Relaxed structures: AgScSe2

The crystal structure of AgScSe2 was changed from P4/mmm to R-3m or I41/amd. The composition was held, and the atoms and the lattice relaxed within each structure's symmetry.

AgScSe2 (R-3m), unstable to distortion according to a learned potential, relaxed in PBE (GPAW):
{"group": "R-3m", "cell": {"a": 3.949, "c": 19.797}, "sites": [["Ag", "3a", 0, 0, 0], ["Sc", "3b", 0, 0, 0.5], ["Se", "6c", 0, 0, 0.2434]]}
